Relaxed structures: La5PSb4

Films of La5PSb4 were cut with (001), (100) or (110) faces. Each has the bulk's composition, and bare surfaces. Indices refer to the conventional cell of the ordered crystal (I4/mmm). On the cubic axes of the simpler crystal in which P and Sb aren't told apart, (001) is of the type {100}, (100) is of the type {110} and (110) is of the type {100}. The in-plane lattice was held at the bulk's, and all atoms relaxed.

La5PSb4 (I4/mmm), relaxed in r2SCAN+D4:
{"group": "I4/mmm", "cell": {"a": 4.568, "c": 32.183}, "sites": [["La", "2a", 0, 0, 0], ["La", "4e", 0, 0, 0.1998], ["La", "4e", 0, 0, 0.4058], ["P", "2b", 0, 0, 0.5], ["Sb", "4e", 0, 0, 0.0989], ["Sb", "4e", 0, 0, 0.3019]]}

The (001) surface of La5PSb4 (I4/mmm), 15.9 Å film, relaxed in r2SCAN:
10
Lattice="4.5825 0 0 0 4.5825 0 0 0 25.7005" pbc="T T F"
Sb 0 0 6.427
La 2.291 2.291 6.496
Sb 2.291 2.291 9.669
La 0 0 9.803
P 0 0 12.85
La 2.291 2.291 12.85
La 0 0 15.897
Sb 2.291 2.291 16.032
La 2.291 2.291 19.204
Sb 0 0 19.274

The (001) surface of La5PSb4 (I4/mmm), 15.9 Å film, relaxed in PBEsol:
10
Lattice="4.5056 0 0 0 4.5056 0 0 0 25.7005" pbc="T T F"
Sb 0 0 6.522
La 2.253 2.253 6.586
Sb 2.253 2.253 9.703
La 0 0 9.858
P 0 0 12.85
La 2.253 2.253 12.85
La 0 0 15.842
Sb 2.253 2.253 15.998
La 2.253 2.253 19.114
Sb 0 0 19.178

The (001) surface of La5PSb4 (I4/mmm), 15.9 Å film, relaxed in r2SCAN+D4:
10
Lattice="4.5681 0 0 0 4.5681 0 0 0 25.7005" pbc="T T F"
Sb 0 0 6.442
La 2.284 2.284 6.508
Sb 2.284 2.284 9.676
La 0 0 9.811
P 0 0 12.85
La 2.284 2.284 12.85
La 0 0 15.889
Sb 2.284 2.284 16.024
La 2.284 2.284 19.193
Sb 0 0 19.258

The (100) surface of La5PSb4 (I4/mmm), 9.0 Å film, relaxed in r2SCAN:
40
Lattice="4.5825 0 0 0 32.2816 0 0 0 19.7584" pbc="T T F"
Sb 2.291 12.879 6.218
Sb 2.291 19.402 6.218
Sb 2.291 6.295 6.414
Sb 2.291 25.986 6.414
La 2.291 9.607 6.534
La 2.291 22.675 6.534
La 2.291 16.141 6.615
La 2.291 2.968 6.802
La 2.291 29.313 6.802
P 2.291 0 7.078
La 0 13.018 8.414
P 0 16.141 8.412
La 0 19.263 8.414
La 0 6.428 8.63
La 0 25.854 8.63
Sb 0 9.709 8.653
Sb 0 22.573 8.653
La 0 0 8.924
Sb 0 3.198 8.901
Sb 0 29.083 8.901
La 2.291 16.141 10.834
Sb 2.291 12.942 10.857
Sb 2.291 19.339 10.857
Sb 2.291 6.432 11.105
La 2.291 9.713 11.129
La 2.291 22.569 11.129
Sb 2.291 25.85 11.105
P 2.291 0 11.347
La 2.291 3.123 11.345
La 2.291 29.159 11.345
P 0 16.141 12.681
La 0 13.172 12.956
La 0 19.109 12.956
La 0 0 13.144
La 0 6.534 13.224
La 0 25.748 13.224
Sb 0 9.846 13.345
Sb 0 22.436 13.345
Sb 0 3.262 13.54
Sb 0 29.02 13.54

The (100) surface of La5PSb4 (I4/mmm), 9.0 Å film, relaxed in PBEsol:
40
Lattice="4.5056 0 0 0 31.7548 0 0 0 19.7584" pbc="T T F"
Sb 2.253 12.654 6.243
Sb 2.253 19.1 6.243
Sb 2.253 6.184 6.459
Sb 2.253 25.571 6.459
La 2.253 9.443 6.565
La 2.253 15.877 6.642
La 2.253 22.312 6.565
La 2.253 2.901 6.854
La 2.253 28.854 6.854
P 2.253 0 7.163
La 0 12.81 8.445
P 0 15.877 8.432
La 0 18.944 8.445
La 0 6.327 8.684
Sb 0 9.555 8.683
Sb 0 22.2 8.683
La 0 25.428 8.684
Sb 0 3.156 8.949
Sb 0 28.599 8.949
La 0 0 9.004
Sb 2.253 12.722 10.81
La 2.253 15.877 10.755
Sb 2.253 19.033 10.81
Sb 2.253 6.323 11.075
La 2.253 9.551 11.075
La 2.253 22.204 11.075
Sb 2.253 25.432 11.075
P 2.253 0 11.326
La 2.253 3.067 11.314
La 2.253 28.688 11.314
P 0 15.877 12.595
La 0 12.976 12.904
La 0 18.778 12.904
La 0 0 13.117
La 0 6.435 13.194
La 0 25.32 13.194
Sb 0 9.694 13.299
Sb 0 22.061 13.299
Sb 0 3.223 13.516
Sb 0 28.532 13.516

The (100) surface of La5PSb4 (I4/mmm), 9.0 Å film, relaxed in r2SCAN+D4:
40
Lattice="4.5681 0 0 0 32.1819 0 0 0 19.7584" pbc="T T F"
Sb 2.284 12.839 6.221
Sb 2.284 19.343 6.221
Sb 2.284 6.276 6.416
Sb 2.284 25.906 6.416
La 2.284 9.577 6.533
La 2.284 22.605 6.533
La 2.284 16.091 6.615
La 2.284 2.959 6.801
La 2.284 29.223 6.801
P 2.284 0 7.082
La 0 12.978 8.421
P 0 16.091 8.419
La 0 19.204 8.421
La 0 6.409 8.636
La 0 25.773 8.636
Sb 0 9.679 8.657
Sb 0 22.503 8.657
La 0 0 8.932
Sb 0 3.19 8.904
Sb 0 28.992 8.904
La 2.284 16.091 10.826
Sb 2.284 12.901 10.854
Sb 2.284 19.281 10.854
Sb 2.284 6.412 11.101
La 2.284 9.682 11.123
La 2.284 22.5 11.123
Sb 2.284 25.77 11.101
P 2.284 0 11.339
La 2.284 3.113 11.338
La 2.284 29.069 11.338
P 0 16.091 12.677
La 0 13.132 12.958
La 0 19.05 12.958
La 0 0 13.144
La 0 6.514 13.225
La 0 25.668 13.225
Sb 0 9.815 13.343
Sb 0 22.367 13.343
Sb 0 3.252 13.537
Sb 0 28.93 13.537

The (110) surface of La5PSb4 (I4/mmm), 12.7 Å film, relaxed in r2SCAN:
40
Lattice="16.4628 -0.0014 0 -1.275 6.3539 0 0 0 22.5578" pbc="T T F"
Sb 6.261 1.256 6.324
Sb 12.717 2.552 6.33
Sb 2.471 3.801 6.33
Sb 8.926 5.096 6.324
La 2.948 0.592 6.495
La 9.504 1.907 6.455
La 5.684 4.446 6.455
La 12.24 5.761 6.495
P 0 0 6.768
La -0.637 3.177 6.804
La 6.33 1.27 9.614
La 12.788 2.566 9.645
La 2.4 3.787 9.645
La 8.858 5.082 9.614
La 0 0 9.722
Sb 3.15 0.632 9.678
Sb 9.544 1.915 9.652
P -0.637 3.177 9.715
Sb 5.644 4.437 9.652
Sb 12.038 5.72 9.678
P 0 0 12.843
La -0.637 3.177 12.836
La 3.038 0.61 12.912
Sb 6.281 1.26 12.906
La 9.495 1.905 12.944
Sb 12.675 2.543 12.88
Sb 2.512 3.809 12.88
La 5.693 4.447 12.944
Sb 8.907 5.092 12.906
La 12.15 5.743 12.912
La 0 0 15.754
P -0.637 3.177 15.79
La 6.322 1.269 16.103
La 12.877 2.584 16.063
La 2.311 3.769 16.063
La 8.866 5.084 16.103
Sb 3.108 0.624 16.228
Sb 9.564 1.919 16.233
Sb 5.624 4.433 16.233
Sb 12.08 5.729 16.228

The (110) surface of La5PSb4 (I4/mmm), 12.7 Å film, relaxed in PBEsol:
40
Lattice="16.1939 0 0 -1.2536 6.2474 0 0 0 22.5578" pbc="T T F"
Sb 6.154 1.235 6.404
Sb 12.492 2.507 6.409
Sb 2.449 3.741 6.409
Sb 8.786 5.013 6.404
La 9.345 1.875 6.527
La 5.596 4.372 6.527
La 2.9 0.582 6.562
La 12.041 5.666 6.562
P 0 0 6.827
La -0.627 3.124 6.869
La 6.23 1.25 9.648
La 8.71 4.997 9.648
Sb 3.107 0.623 9.703
Sb 9.393 1.885 9.681
La 12.586 2.526 9.676
P -0.627 3.124 9.744
La 2.354 3.722 9.676
Sb 5.547 4.363 9.681
Sb 11.833 5.624 9.703
La 0 0 9.753
P 0 0 12.814
La -0.627 3.124 12.805
La 2.981 0.598 12.882
Sb 6.174 1.239 12.877
La 9.337 1.874 12.91
Sb 12.46 2.5 12.855
Sb 2.48 3.747 12.855
La 5.603 4.374 12.91
Sb 8.766 5.008 12.877
La 11.959 5.649 12.882
La 0 0 15.688
P -0.627 3.124 15.731
La 6.222 1.249 16.03
La 12.667 2.542 15.996
La 2.273 3.706 15.996
La 8.718 4.999 16.03
Sb 3.075 0.617 16.148
Sb 11.865 5.63 16.148
Sb 9.413 1.889 16.153
Sb 5.527 4.359 16.153

The (110) surface of La5PSb4 (I4/mmm), 12.7 Å film, relaxed in r2SCAN+D4:
40
Lattice="16.412 -0.0013 0 -1.271 6.334 0 0 0 22.5578" pbc="T T F"
Sb 6.241 1.252 6.337
Sb 12.676 2.544 6.341
Sb 2.465 3.789 6.341
Sb 8.9 5.08 6.337
La 2.94 0.59 6.501
La 9.473 1.901 6.462
La 5.668 4.432 6.462
La 12.201 5.743 6.501
P 0 0 6.777
La -0.635 3.167 6.811
La 6.311 1.266 9.62
La 8.83 5.066 9.62
La 0 0 9.728
Sb 3.141 0.63 9.681
Sb 9.515 1.909 9.657
La 12.748 2.558 9.651
P -0.635 3.167 9.72
La 2.393 3.775 9.651
Sb 5.626 4.423 9.657
Sb 12 5.702 9.681
P 0 0 12.838
La -0.635 3.167 12.83
La 3.029 0.608 12.907
Sb 6.262 1.256 12.901
La 9.465 1.899 12.938
Sb 12.635 2.535 12.877
Sb 2.506 3.797 12.877
La 5.676 4.433 12.938
Sb 8.879 5.076 12.901
La 12.112 5.725 12.907
La 0 0 15.747
P -0.635 3.167 15.781
La 6.303 1.265 16.095
La 12.836 2.576 16.057
La 2.305 3.757 16.057
La 8.838 5.068 16.095
Sb 3.101 0.622 16.216
Sb 9.536 1.913 16.221
Sb 5.605 4.419 16.221
Sb 12.04 5.71 16.216
